Crystal record: TaNbN2 (Ama2)

This crystal was derived from TaNbN2 (P-6m2; itself made from NbN by substitution) by rearranging the Nb and Ta atoms into a pattern of space group Ama2.

How was it computed?
VASP relaxed the cell in PBE, with PBE PAW potentials (N, Nb_sv, Ta_pv), a 520 eV cutoff, Gaussian smearing of 0.1 eV. A copy was also relaxed with the machine-learned potential SevenNet-l3i5.

Computing times, on virtual CPUs of a shared server
Method | k-points | One run
PBE (VASP) | 5×6×6 | 5.4 min on 2 CPUs
r2SCAN (VASP) | 5×6×6 | 3.4 min on 8 CPUs
SevenNet-l3i5 | n/a | 1.6 s on 1 CPU
One run is the wall time to compute the 16-atom cell from scratch, at fixed geometry with those k-points, plus any analysis of its bands, orbitals and charges, which differs between methods.

Where are the atoms?
The crystal is orthorhombic (Ama2). Its primitive cell in fractional coordinates:
a, b, c = 5.782, 5.912, 5.912 Å; α, β, γ = 120°, 90°, 90°
N 0.7486 0.8343 0.6657
N 0.7475 0.8359 0.1694
N 0.7496 0.3306 0.6641
N 0.7486 0.3325 0.1675
N 0.2486 0.8343 0.6657
N 0.2496 0.8359 0.1694
N 0.2475 0.3306 0.6641
N 0.2486 0.3325 0.1675
Nb 0.9986 0.6675 0.8337
Nb 0.9986 0.6675 0.3337
Nb 0.4986 0.6663 0.8325
Nb 0.4986 0.1663 0.8325
Ta 0.9986 0.1656 0.8327
Ta 0.9986 0.1657 0.3329
Ta 0.4986 0.6673 0.3344
Ta 0.4986 0.1671 0.3343

Ta has 6 N at 2.22 to 2.24 Å; Nb has 6 N at 2.23 to 2.25 Å.

What does the calculation predict?
Method | Formation energy (eV/atom) | Volume per atom (Å³) | Bulk modulus (GPa)
PBE | −1.166 | 10.94 | n/a
SevenNet-l3i5 | −1.153 | 11.03 | 335

It has no band gap in PBE.

What is known of its stability?
At 0 K, SevenNet-l3i5 finds no imaginary vibration at the zone centre.